Relaxed structures: C18H10Cl2N2O4

In C18H10Cl2N2O4, every N atom was replaced by P, As or Sb. Each began in the structure of C18H10Cl2N2O4, and the atoms and the lattice relaxed within its symmetry.

C18H10Cl2N2O4 (P21/c), relaxed in r2SCAN+D3(BJ) (doubtful: two programs disagree under rVV10):
{"group": "P2_1/c", "cell": {"a": 12.031, "b": 3.753, "c": 17.456, "beta": 114.34}, "sites": [["C", "4e", 0.0088, 0.1734, 0.4327], ["C", "4e", 0.0152, 0.15, 0.8637], ["C", "4e", 0.0896, 0.6157, 0.7084], ["C", "4e", 0.1057, 0.5399, 0.0727], ["C", "4e", 0.2021, 0.746, 0.2145], ["C", "4e", 0.2111, 0.5775, 0.1477], ["C", "4e", 0.3871, 0.1744, 0.942], ["C", "4e", 0.4013, 0.0247, 0.0272], ["C", "4e", 0.488, 0.1339, 0.9202], ["Cl", "4e", 0.4741, 0.2143, 0.3236], ["H", "4e", 0.0879, 0.0187, 0.2626], ["H", "4e", 0.1032, 0.0538, 0.8693], ["H", "4e", 0.1956, 0.2382, 0.5111], ["H", "4e", 0.2815, 0.7219, 0.773], ["H", "4e", 0.2965, 0.0269, 0.6508], ["N", "4e", 0.1091, 0.1266, 0.5051], ["O", "4e", 0.2898, 0.1786, 0.3979], ["O", "4e", 0.3123, 0.0499, 0.0465]]}

C18H10Cl2N2O4 (P21/c), relaxed in rVV10 (doubtful: two programs disagree under rVV10):
{"group": "P2_1/c", "cell": {"a": 12.142, "b": 3.77, "c": 17.447, "beta": 114.23}, "sites": [["C", "4e", 0.0081, 0.1737, 0.4318], ["C", "4e", 0.0141, 0.15, 0.8622], ["C", "4e", 0.0909, 0.6137, 0.71], ["C", "4e", 0.1058, 0.5417, 0.073], ["C", "4e", 0.2028, 0.7498, 0.7155], ["C", "4e", 0.2112, 0.5811, 0.148], ["C", "4e", 0.3867, 0.172, 0.9417], ["C", "4e", 0.4018, 0.0223, 0.0277], ["C", "4e", 0.4872, 0.1346, 0.9196], ["Cl", "4e", 0.473, 0.2128, 0.3219], ["H", "4e", 0.0894, 0.0205, 0.2648], ["H", "4e", 0.1017, 0.0555, 0.8672], ["H", "4e", 0.1941, 0.2361, 0.5101], ["H", "4e", 0.2823, 0.7154, 0.774], ["H", "4e", 0.2965, 0.0216, 0.6507], ["N", "4e", 0.1086, 0.1258, 0.5046], ["O", "4e", 0.2887, 0.1829, 0.3971], ["O", "4e", 0.3133, 0.046, 0.0479]]}

C18H10Cl2P2O4 (P21/c), relaxed in rVV10:
{"group": "P2_1/c", "cell": {"a": 14.244, "b": 3.487, "c": 17.753, "beta": 115.14}, "sites": [["C", "4e", 0.0272, 0.53, 0.0966], ["C", "4e", 0.0472, 0.5632, 0.1816], ["C", "4e", 0.1127, 0.5568, 0.0744], ["C", "4e", 0.1467, 0.6256, 0.243], ["C", "4e", 0.2135, 0.6186, 0.1384], ["C", "4e", 0.2303, 0.6551, 0.2211], ["C", "4e", 0.4094, 0.1973, 0.9405], ["C", "4e", 0.4172, 0.056, 0.0227], ["C", "4e", 0.4965, 0.1259, 0.9207], ["Cl", "4e", 0.4893, 0.2225, 0.3255], ["H", "4e", 0.0181, 0.0451, 0.3016], ["H", "4e", 0.1609, 0.6531, 0.3081], ["H", "4e", 0.2789, 0.6435, 0.122], ["H", "4e", 0.2824, 0.2418, 0.4864], ["H", "4e", 0.3078, 0.7118, 0.2688], ["O", "4e", 0.3294, 0.1213, 0.3958], ["O", "4e", 0.3338, 0.1241, 0.0368], ["P", "4e", 0.1063, 0.5299, 0.9721]]}

C18H10Cl2P2O4 (P21/c), relaxed in HSE06+D3(BJ):
{"group": "P2_1/c", "cell": {"a": 14.288, "b": 3.436, "c": 17.883, "beta": 114.76}, "sites": [["C", "4e", 0.0254, 0.5286, 0.0947], ["C", "4e", 0.0442, 0.5594, 0.1781], ["C", "4e", 0.1103, 0.5533, 0.0732], ["C", "4e", 0.142, 0.6167, 0.2385], ["C", "4e", 0.2093, 0.6119, 0.1362], ["C", "4e", 0.2251, 0.6456, 0.2174], ["C", "4e", 0.4104, 0.193, 0.9415], ["C", "4e", 0.4181, 0.055, 0.023], ["C", "4e", 0.4966, 0.1228, 0.9214], ["Cl", "4e", 0.4883, 0.2303, 0.3278], ["H", "4e", 0.0207, 0.0422, 0.3056], ["H", "4e", 0.1552, 0.6406, 0.3025], ["H", "4e", 0.2743, 0.6359, 0.1203], ["H", "4e", 0.2852, 0.2488, 0.4872], ["H", "4e", 0.3015, 0.698, 0.2646], ["O", "4e", 0.3318, 0.1317, 0.398], ["O", "4e", 0.336, 0.1224, 0.0363], ["P", "4e", 0.1057, 0.5259, 0.9732]]}

C18H10Cl2As2O4 (P21/c), relaxed in rVV10:
{"group": "P2_1/c", "cell": {"a": 14.467, "b": 3.485, "c": 17.832, "beta": 114.64}, "sites": [["As", "4e", 0.1081, 0.5462, 0.968], ["C", "4e", 0.0342, 0.5229, 0.1023], ["C", "4e", 0.0547, 0.549, 0.1868], ["C", "4e", 0.1158, 0.5644, 0.0784], ["C", "4e", 0.1524, 0.6195, 0.2463], ["C", "4e", 0.2147, 0.6334, 0.1399], ["C", "4e", 0.2329, 0.6632, 0.2226], ["C", "4e", 0.4116, 0.1977, 0.9412], ["C", "4e", 0.4189, 0.0584, 0.023], ["C", "4e", 0.4968, 0.1237, 0.9209], ["Cl", "4e", 0.4901, 0.2277, 0.3261], ["H", "4e", 0.0082, 0.0189, 0.2948], ["H", "4e", 0.1671, 0.6423, 0.3114], ["H", "4e", 0.2779, 0.6694, 0.1222], ["H", "4e", 0.288, 0.2359, 0.4862], ["H", "4e", 0.3089, 0.7257, 0.2689], ["O", "4e", 0.3333, 0.1196, 0.3975], ["O", "4e", 0.3365, 0.1301, 0.0368]]}

C18H10Cl2As2O4 (P21/c), relaxed in HSE06+D3(BJ):
{"group": "P2_1/c", "cell": {"a": 14.492, "b": 3.445, "c": 17.924, "beta": 114.31}, "sites": [["As", "4e", 0.1074, 0.5402, 0.9697], ["C", "4e", 0.0313, 0.5234, 0.0999], ["C", "4e", 0.0506, 0.5479, 0.183], ["C", "4e", 0.1129, 0.5608, 0.0769], ["C", "4e", 0.1467, 0.6124, 0.242], ["C", "4e", 0.2103, 0.6257, 0.138], ["C", "4e", 0.2271, 0.6537, 0.2192], ["C", "4e", 0.4123, 0.1919, 0.942], ["C", "4e", 0.4193, 0.0546, 0.0231], ["C", "4e", 0.4972, 0.1221, 0.9216], ["Cl", "4e", 0.4896, 0.232, 0.3284], ["H", "4e", 0.0122, 0.0203, 0.2992], ["H", "4e", 0.1604, 0.6322, 0.306], ["H", "4e", 0.2734, 0.6593, 0.1209], ["H", "4e", 0.2895, 0.2481, 0.4867], ["H", "4e", 0.3022, 0.7111, 0.2652], ["O", "4e", 0.3352, 0.1337, 0.3991], ["O", "4e", 0.3379, 0.1232, 0.036]]}

C18H10Cl2Sb2O4 (P21/c), relaxed in rVV10:
{"group": "P2_1/c", "cell": {"a": 14.944, "b": 3.488, "c": 17.769, "beta": 113.5}, "sites": [["C", "4e", 0.0522, 0.5016, 0.6132], ["C", "4e", 0.0805, 0.0027, 0.1988], ["C", "4e", 0.1228, 0.0737, 0.0811], ["C", "4e", 0.1764, 0.086, 0.252], ["C", "4e", 0.2193, 0.1556, 0.1354], ["C", "4e", 0.246, 0.165, 0.2201], ["C", "4e", 0.4186, 0.5629, 0.0196], ["C", "4e", 0.4186, 0.7022, 0.9399], ["C", "4e", 0.4965, 0.1226, 0.5773], ["Cl", "4e", 0.4959, 0.2299, 0.17], ["H", "4e", 0.0266, 0.5575, 0.7245], ["H", "4e", 0.1969, 0.0913, 0.3182], ["H", "4e", 0.2747, 0.2181, 0.1116], ["H", "4e", 0.2946, 0.7213, 0.4779], ["H", "4e", 0.3203, 0.238, 0.2612], ["O", "4e", 0.336, 0.64, 0.0293], ["O", "4e", 0.3458, 0.609, 0.395], ["Sb", "4e", 0.1032, 0.0712, 0.9539]]}

C18H10Cl2Sb2O4 (P21/c), relaxed in HSE06+D3(BJ):
{"group": "P2_1/c", "cell": {"a": 14.905, "b": 3.425, "c": 17.922, "beta": 112.67}, "sites": [["C", "4e", 0.0457, 0.5103, 0.6096], ["C", "4e", 0.0696, 0.5173, 0.6928], ["C", "4e", 0.1187, 0.0658, 0.0808], ["C", "4e", 0.1635, 0.0543, 0.2471], ["C", "4e", 0.2131, 0.1385, 0.136], ["C", "4e", 0.2355, 0.1356, 0.2185], ["C", "4e", 0.4188, 0.5594, 0.0199], ["C", "4e", 0.4191, 0.6951, 0.9409], ["C", "4e", 0.496, 0.1197, 0.5765], ["Cl", "4e", 0.4959, 0.2378, 0.1674], ["H", "4e", 0.0135, 0.5783, 0.7158], ["H", "4e", 0.1807, 0.0475, 0.3115], ["H", "4e", 0.2703, 0.2024, 0.1146], ["H", "4e", 0.2955, 0.7351, 0.4792], ["H", "4e", 0.3086, 0.1993, 0.2603], ["O", "4e", 0.3372, 0.6331, 0.0291], ["O", "4e", 0.3469, 0.6261, 0.3971], ["Sb", "4e", 0.1056, 0.0694, 0.9587]]}
